Relaxed structures: AuCuCoSn

Hydrostatic pressure was applied to AuCuCoSn. The atoms and the lattice relaxed at each pressure.

AuCuCoSn (P3m1), relaxed in r2SCAN (our DFT code):
{"group": "P3m1", "cell": {"a": 3.983, "c": 4.933}, "sites": [["Au", "1c", "2/3", "1/3", 0.7681], ["Co", "1a", 0, 0, 0.0083], ["Cu", "1a", 0, 0, 0.5086], ["Sn", "1b", "1/3", "2/3", 0.2151]]}

AuCuCoSn (P3m1), relaxed in vdW-DF3-opt1 (Quantum ESPRESSO):
{"group": "P3m1", "cell": {"a": 3.969, "c": 4.917}, "sites": [["Au", "1c", "2/3", "1/3", 0.7676], ["Co", "1a", 0, 0, 0.0069], ["Cu", "1a", 0, 0, 0.5083], ["Sn", "1b", "1/3", "2/3", 0.2172]]}

AuCuCoSn (P3m1), relaxed in HSEsol (our DFT code):
{"group": "P3m1", "cell": {"a": 3.95, "c": 4.883}, "sites": [["Au", "1c", "2/3", "1/3", 0.7672], ["Co", "1a", 0, 0, 0.0112], ["Cu", "1a", 0, 0, 0.5094], ["Sn", "1b", "1/3", "2/3", 0.2122]]}

AuCuCoSn (P3m1), relaxed in HSE06 (our DFT code):
{"group": "P3m1", "cell": {"a": 4.002, "c": 4.944}, "sites": [["Au", "1c", "2/3", "1/3", 0.7687], ["Co", "1a", 0, 0, 0.0125], ["Cu", "1a", 0, 0, 0.5095], ["Sn", "1b", "1/3", "2/3", 0.2092]]}

AuCuCoSn (P3m1), at 5 GPa, relaxed in r2SCAN (our DFT code):
{"group": "P3m1", "cell": {"a": 3.929, "c": 4.871}, "sites": [["Au", "1c", "2/3", "1/3", 0.7648], ["Co", "1a", 0, 0, 0.0069], ["Cu", "1a", 0, 0, 0.5076], ["Sn", "1b", "1/3", "2/3", 0.2207]]}

AuCuCoSn (P3m1), at 5 GPa, relaxed in PBEsol (our DFT code):
{"group": "P3m1", "cell": {"a": 3.902, "c": 4.846}, "sites": [["Au", "1c", "2/3", "1/3", 0.7652], ["Co", "1a", 0, 0, 0.0045], ["Cu", "1a", 0, 0, 0.5071], ["Sn", "1b", "1/3", "2/3", 0.2232]]}

AuCuCoSn (P3m1), at 5 GPa, relaxed in LDA (VASP):
{"group": "P3m1", "cell": {"a": 3.87, "c": 4.805}, "sites": [["Au", "1c", "2/3", "1/3", 0.7648], ["Co", "1a", 0, 0, 0.0047], ["Cu", "1a", 0, 0, 0.5074], ["Sn", "1b", "1/3", "2/3", 0.2231]]}

AuCuCoSn (P3m1), at 5 GPa, relaxed in vdW-DF3-opt1 (Quantum ESPRESSO):
{"group": "P3m1", "cell": {"a": 3.916, "c": 4.86}, "sites": [["Au", "1c", "2/3", "1/3", 0.7647], ["Co", "1a", 0, 0, 0.0058], ["Cu", "1a", 0, 0, 0.5073], ["Sn", "1b", "1/3", "2/3", 0.2223]]}

AuCuCoSn (P3m1), at 5 GPa, relaxed in HSEsol (our DFT code):
{"group": "P3m1", "cell": {"a": 3.899, "c": 4.82}, "sites": [["Au", "1c", "2/3", "1/3", 0.7638], ["Co", "1a", 0, 0, 0.0098], ["Cu", "1a", 0, 0, 0.5087], ["Sn", "1b", "1/3", "2/3", 0.2177]]}

AuCuCoSn (P3m1), at 5 GPa, relaxed in HSE06 (our DFT code):
{"group": "P3m1", "cell": {"a": 3.944, "c": 4.872}, "sites": [["Au", "1c", "2/3", "1/3", 0.7646], ["Co", "1a", 0, 0, 0.011], ["Cu", "1a", 0, 0, 0.5088], ["Sn", "1b", "1/3", "2/3", 0.2155]]}

AuCuCoSn (P3m1), at 10 GPa, relaxed in r2SCAN (our DFT code):
{"group": "P3m1", "cell": {"a": 3.884, "c": 4.821}, "sites": [["Au", "1c", "2/3", "1/3", 0.7626], ["Co", "1a", 0, 0, 0.0059], ["Cu", "1a", 0, 0, 0.5069], ["Sn", "1b", "1/3", "2/3", 0.2246]]}

AuCuCoSn (P3m1), at 10 GPa, relaxed in PBEsol (our DFT code):
{"group": "P3m1", "cell": {"a": 3.86, "c": 4.798}, "sites": [["Au", "1c", "2/3", "1/3", 0.7631], ["Co", "1a", 0, 0, 0.0038], ["Cu", "1a", 0, 0, 0.5065], ["Sn", "1b", "1/3", "2/3", 0.2266]]}

AuCuCoSn (P3m1), at 10 GPa, relaxed in LDA (VASP):
{"group": "P3m1", "cell": {"a": 3.831, "c": 4.761}, "sites": [["Au", "1c", "2/3", "1/3", 0.7629], ["Co", "1a", 0, 0, 0.0041], ["Cu", "1a", 0, 0, 0.5068], ["Sn", "1b", "1/3", "2/3", 0.2262]]}

AuCuCoSn (P3m1), at 10 GPa, relaxed in vdW-DF3-opt1 (Quantum ESPRESSO):
{"group": "P3m1", "cell": {"a": 3.872, "c": 4.811}, "sites": [["Au", "1c", "2/3", "1/3", 0.7627], ["Co", "1a", 0, 0, 0.005], ["Cu", "1a", 0, 0, 0.5065], ["Sn", "1b", "1/3", "2/3", 0.2258]]}

AuCuCoSn (P3m1), at 10 GPa, relaxed in HSEsol (our DFT code):
{"group": "P3m1", "cell": {"a": 3.857, "c": 4.769}, "sites": [["Au", "1c", "2/3", "1/3", 0.7613], ["Co", "1a", 0, 0, 0.0088], ["Cu", "1a", 0, 0, 0.5081], ["Sn", "1b", "1/3", "2/3", 0.2218]]}

AuCuCoSn (P3m1), at 10 GPa, relaxed in HSE06 (our DFT code):
{"group": "P3m1", "cell": {"a": 3.897, "c": 4.814}, "sites": [["Au", "1c", "2/3", "1/3", 0.7619], ["Co", "1a", 0, 0, 0.0099], ["Cu", "1a", 0, 0, 0.5081], ["Sn", "1b", "1/3", "2/3", 0.2201]]}

AuCuCoSn (P3m1), at 15 GPa, relaxed in r2SCAN (our DFT code):
{"group": "P3m1", "cell": {"a": 3.847, "c": 4.777}, "sites": [["Au", "1c", "2/3", "1/3", 0.7609], ["Co", "1a", 0, 0, 0.0052], ["Cu", "1a", 0, 0, 0.5064], ["Sn", "1b", "1/3", "2/3", 0.2275]]}

AuCuCoSn (P3m1), at 15 GPa, relaxed in PBEsol (our DFT code):
{"group": "P3m1", "cell": {"a": 3.824, "c": 4.757}, "sites": [["Au", "1c", "2/3", "1/3", 0.7616], ["Co", "1a", 0, 0, 0.0033], ["Cu", "1a", 0, 0, 0.506], ["Sn", "1b", "1/3", "2/3", 0.2292]]}

AuCuCoSn (P3m1), at 15 GPa, relaxed in LDA (VASP):
{"group": "P3m1", "cell": {"a": 3.798, "c": 4.722}, "sites": [["Au", "1c", "2/3", "1/3", 0.7614], ["Co", "1a", 0, 0, 0.0036], ["Cu", "1a", 0, 0, 0.5063], ["Sn", "1b", "1/3", "2/3", 0.2287]]}

AuCuCoSn (P3m1), at 15 GPa, relaxed in vdW-DF3-opt1 (Quantum ESPRESSO):
{"group": "P3m1", "cell": {"a": 3.836, "c": 4.769}, "sites": [["Au", "1c", "2/3", "1/3", 0.7612], ["Co", "1a", 0, 0, 0.0044], ["Cu", "1a", 0, 0, 0.506], ["Sn", "1b", "1/3", "2/3", 0.2284]]}

AuCuCoSn (P3m1), at 15 GPa, relaxed in HSEsol (our DFT code):
{"group": "P3m1", "cell": {"a": 3.821, "c": 4.726}, "sites": [["Au", "1c", "2/3", "1/3", 0.7595], ["Co", "1a", 0, 0, 0.0079], ["Cu", "1a", 0, 0, 0.5076], ["Sn", "1b", "1/3", "2/3", 0.225]]}

AuCuCoSn (P3m1), at 15 GPa, relaxed in HSE06 (our DFT code):
{"group": "P3m1", "cell": {"a": 3.857, "c": 4.766}, "sites": [["Au", "1c", "2/3", "1/3", 0.76], ["Co", "1a", 0, 0, 0.0089], ["Cu", "1a", 0, 0, 0.5076], ["Sn", "1b", "1/3", "2/3", 0.2235]]}
